Relaxed structures: Sb4Se3Te3

The amount of Ge in Sb4Se3Te3 was varied, by putting it in place of one Sb atom (site 2 of 2) in cells of 20 and 10 atoms. In each cell the atoms and the lattice relaxed.

Sb4Se3Te3 (C2/m), relaxed in rev-vdW-DF2 (VASP):
{"group": "C2/m", "cell": {"a": 19.809, "b": 4.19, "c": 7.261, "beta": 96.62}, "sites": [["Sb", "4i", 0.0953, 0.5, 0.1829], ["Sb", "4i", 0.1007, 0, 0.7095], ["Se", "2a", 0, 0, 0], ["Se", "4i", 0.1789, 0.5, 0.8937], ["Te", "2d", 0, 0.5, 0.5], ["Te", "4i", 0.1839, 0, 0.3852]]}

Ge substituting for Sb (site 2 of 2) in Sb4Se3Te3 (C2/m), 12.5% Ge, relaxed in rev-vdW-DF2 (VASP):
20
Lattice="0.0252 8.2831 -0.0224 0.838 4.1632 -7.1163 -9.9352 -2.1015 0.0315" pbc="T T T"
Se -9.098 2.084 -7.065
Se -9.078 6.178 -7.076
Se -2.848 6.223 -6.373
Se -2.793 10.367 -6.394
Ge -7.269 4.139 -5.798
Sb -7.317 8.28 -5.791
Sb -1.43 4.147 -5.052
Sb -1.429 8.297 -5.061
Te -5.784 2.12 -4.386
Te -5.778 6.144 -4.395
Te 0.406 2.08 -3.558
Te -9.479 4.122 -3.589
Te -3.332 4.162 -2.73
Te -3.331 8.265 -2.742
Sb -7.687 2.051 -2.045
Sb -7.671 6.196 -2.049
Sb -1.748 2.06 -1.299
Sb -1.592 6.215 -1.332
Se -6.33 -0.022 -0.667
Se -6.253 4.118 -0.732

Ge substituting for Sb (site 2 of 2) in Sb4Se3Te3 (C2/m), 25% Ge, relaxed in rev-vdW-DF2 (VASP):
10
Lattice="0 4.1116 0 -0.8384 0 7.0426 9.8508 -2.0558 -0.0515" pbc="T T T"
Se 0.033 0 0.058
Se 6.162 0 0.663
Ge 1.861 2.056 1.29
Sb 7.524 2.056 1.996
Te 3.262 0 2.642
Te -0.403 2.056 3.459
Te 5.661 2.056 4.317
Sb 1.369 0 5.004
Sb 7.407 0 5.69
Se 2.756 2.056 6.367
